Monoclinic Tb3Sc2Mn9Si7 from first principles

The starting structure is that of Sc5Pt9Si7 (P-6), with the Sc on one of its sites replaced by Tb, and Pt replaced by Mn.

VASP relaxed the atoms and the lattice in PBE, with PBE PAW potentials (Si, Sc_sv, Mn_pv, Tb_3), a 520 eV cutoff, Gaussian smearing of 0.1 eV and 3×3×7 k-points along the computed cell's own vectors. The spins are collinear and spin–orbit coupling is left out, so no moment has an orbital part. An atom's moment is the part within a sphere round it, so the atoms' moments needn't add up to the cell's. In a test, such moments on V to Ni lay typically 0.2 to 0.4 μB from measured ordered moments. In a test, a search of spin orders like the one below ended with antiparallel spins for three in four known antiferromagnets, and with parallel ones for seven in eight ferromagnets.

Computing times, on virtual CPUs of a shared Intel Xeon server
Method | k-points | Work | Runs | Total CPU time
PBE (VASP) | 3×3×7 | 1 cell of 21 atoms, relaxed | 15 | 19 h
A total includes any relaxation, mostly from another method's geometry, and further runs for band edges, spin states, other properties or references, whose cells and meshes can differ.

The 4f electrons of Tb are frozen in the core, as in Tb³⁺, so no computed moment includes theirs. By Hund's rules the free ion has 9 μB, from spin and orbit together, and a crystal's field can lower that. The PBE formation energy is against the pure elements, each relaxed by the same method, and has no fitted corrections. In a test on known compounds, such values lay typically 0.05 eV per atom from measured enthalpies, and over 0.18 in one case of ten. It doesn't show whether the crystal is stable against other compounds.

Property | Method and value
Net spin moment of the 21-atom cell, without the 4f electrons of Tb | PBE gives 6.08 μB
Formation energy | PBE gives −0.437 eV/atom
Volume | PBE gives 15.70 Å³ per atom

In PBE the state given has antiparallel spins that don't cancel, and no gap or one of under 0.1 eV. Its spins started with sizes of 4 μB on Mn. The crystal was first relaxed from a start with parallel spins, and two other patterns of signs were then tried at that geometry. The lower lay 10 meV per atom of Mn below the first state, so it was relaxed in its turn and is the one given. The first had parallel spins, with a net moment of 15.08 μB for this cell. So small a difference leaves the true order open. The relaxation kept the symmetry of the atoms and their starting spins. Any distortions of under 0.02 Å were then averaged out. The crystal started in the space group P-6 and ended in Pm. That change may belong to this one state at 0 K, and need not be seen in a sample.

The crystal is monoclinic, Pm (No. 6), with a = 9.684 Å, b = 4.040 Å, c = 9.699 Å, β = 119.6°. These and the sites are of the conventional cell, and the computed one has 21 atoms.

Element | Site | Position | Spin moment in PBE, without the 4f electrons of Tb (μB)
Si | 1b | 0.2302, 1/2, 0.1634 | −0.07
Si | 1b | 0.8443, 1/2, 0.0660 | −0.01
Si | 1b | 0.9356, 1/2, 0.7764 | 0.01
Si | 1a | 0.5367, 0, 0.6526 | 0.04
Si | 1a | 0.3487, 0, 0.8837 | −0.04
Si | 1a | 0.1106, 0, 0.4677 | −0.08
Si | 1a | 0.6603, 0, 0.3297 | −0.02
Sc | 1a | 0.0072, 0, 0.0028 | −0.02
Sc | 1b | 0.3286, 1/2, 0.6622 | −0.05
Mn | 1b | 0.2146, 1/2, 0.9068 | 1.63
Mn | 1b | 0.0864, 1/2, 0.3050 | 1.30
Mn | 1b | 0.6966, 1/2, 0.7869 | −1.47
Mn | 1a | 0.2693, 0, 0.3460 | 2.56
Mn | 1a | 0.6682, 0, 0.9341 | −2.32
Mn | 1a | 0.0671, 0, 0.7242 | 2.30
Mn | 1a | 0.3530, 0, 0.1330 | 2.27
Mn | 1a | 0.8626, 0, 0.2121 | 2.52
Mn | 1a | 0.7879, 0, 0.6515 | −2.47
Tb | 1b | 0.9038, 1/2, 0.4669 | 0.01
Tb | 1b | 0.5588, 1/2, 0.0873 | −0.03
Tb | 1b | 0.5296, 1/2, 0.4415 | −0.02